Relaxed structures: Fe3Ni2

Films of Fe3Ni2 with (001) faces were cut to different thicknesses. Each has the bulk's composition, and bare surfaces. Indices refer to the conventional cell of the ordered crystal (Immm). On the tetragonal axes of the simpler crystal in which Fe and Ni aren't told apart, (001) is of the type {100}. The in-plane lattice was held at the bulk's, and all atoms relaxed.

Fe3Ni2 (Immm), spin-polarized, relaxed in PBE (Quantum ESPRESSO):
{"group": "Immm", "cell": {"a": 2.627, "b": 3.282, "c": 13.32}, "sites": [["Fe", "2a", 0, 0, 0], ["Fe", "4i", 0, 0, 0.3954], ["Ni", "4i", 0, 0, 0.1994]]}

The (001) surface of Fe3Ni2 (Immm), 6.7 Å film, spin-polarized, relaxed in PBE (Quantum ESPRESSO):
5
Lattice="3.2819 0 0 0 2.6266 0 0 0 18.3211" pbc="T T F"
Ni 1.641 1.313 6.559
Fe 0 0 7.754
Fe 1.641 1.313 9.161
Fe 0 0 10.567
Ni 1.641 1.313 11.762

The (001) surface of Fe3Ni2 (Immm), 13.3 Å film, spin-polarized, relaxed in PBE (Quantum ESPRESSO):
10
Lattice="3.2819 0 0 0 2.6266 0 0 0 24.9928" pbc="T T F"
Ni 1.641 1.313 6.563
Fe 0 0 7.752
Fe 1.641 1.313 9.158
Fe 0 0 10.558
Ni 1.641 1.313 11.821
Ni 0 0 13.172
Fe 1.641 1.313 14.434
Fe 0 0 15.835
Fe 1.641 1.313 17.241
Ni 0 0 18.43

The (001) surface of Fe3Ni2 (Immm), 20.0 Å film, spin-polarized, relaxed in PBE (Quantum ESPRESSO):
15
Lattice="3.2819 0 0 0 2.6266 0 0 0 31.6645" pbc="T T F"
Ni 1.641 1.313 6.552
Fe 0 0 7.744
Fe 1.641 1.313 9.153
Fe 0 0 10.553
Ni 1.641 1.313 11.822
Ni 0 0 13.169
Fe 1.641 1.313 14.436
Fe 0 0 15.832
Fe 1.641 1.313 17.229
Ni 0 0 18.495
Ni 1.641 1.313 19.843
Fe 0 0 21.111
Fe 1.641 1.313 22.511
Fe 0 0 23.92
Ni 1.641 1.313 25.112
